Relaxed structures: FeCo2Pt

One point defect at a time was put into FeCo2Pt: Fe vacancy; Co vacancy (next to 8 Co and 4 Fe); C interstitial. The perfect cell has 32 atoms. Its lattice was held, and the atoms relaxed.

A neutral Fe vacancy in FeCo2Pt (P4mm), 32-atom cell, spin-polarized, relaxed in PBEsol:
{"group": "I4mm", "cell": {"a": 7.418, "c": 13.919}, "sites": [["Co", "2a", 0, 0, 0.2285], ["Co", "2a", 0, 0, 0.7295], ["Co", "4b", 0, 0.5, 0.2289], ["Co", "8c", 0.2492, 0.2492, 0.2285], ["Co", "8d", 0, 0.249, 0.1187], ["Co", "8d", 0, 0.2492, 0.6176], ["Fe", "2a", 0, 0, 0.501], ["Fe", "4b", 0, 0.5, 0], ["Fe", "8c", 0.2435, 0.2435, 0.0012], ["Pt", "8d", 0, 0.2487, 0.8643], ["Pt", "8d", 0, 0.25, 0.3655]]}

A neutral Co vacancy (next to 8 Co and 4 Fe) in FeCo2Pt (P4mm), 32-atom cell, spin-polarized, relaxed in PBEsol:
{"group": "I4mm", "cell": {"a": 7.418, "c": 13.919}, "sites": [["Co", "2a", 0, 0, 0.6156], ["Co", "4b", 0, 0.5, 0.1239], ["Co", "8c", 0.2453, 0.2453, 0.619], ["Co", "8d", 0, 0.2365, 0.2234], ["Co", "8d", 0, 0.2402, 0.7306], ["Fe", "8d", 0, 0.2523, 0.005], ["Fe", "8d", 0, 0.2533, 0.499], ["Pt", "2a", 0, 0, 0.3627], ["Pt", "2a", 0, 0, 0.8736], ["Pt", "4b", 0, 0.5, 0.3585], ["Pt", "8c", 0.25, 0.25, 0.8642]]}

A neutral C interstitial in FeCo2Pt (P4mm), 32-atom cell, spin-polarized, relaxed in PBEsol:
{"group": "I4mm", "cell": {"a": 7.418, "c": 13.919}, "sites": [["C", "2a", 0, 0, 0.2563], ["Co", "2a", 0, 0, 0.3878], ["Co", "2a", 0, 0, 0.8806], ["Co", "4b", 0, 0.5, 0.3738], ["Co", "8c", 0.2498, 0.2498, 0.877], ["Co", "8d", 0, 0.2575, 0.9856], ["Co", "8d", 0, 0.2583, 0.4875], ["Fe", "8d", 0, 0.2437, 0.7579], ["Fe", "8d", 0, 0.2558, 0.2588], ["Pt", "2a", 0, 0, 0.1096], ["Pt", "2a", 0, 0, 0.6184], ["Pt", "4b", 0, 0.5, 0.1246], ["Pt", "8c", 0.2489, 0.2489, 0.6211]]}
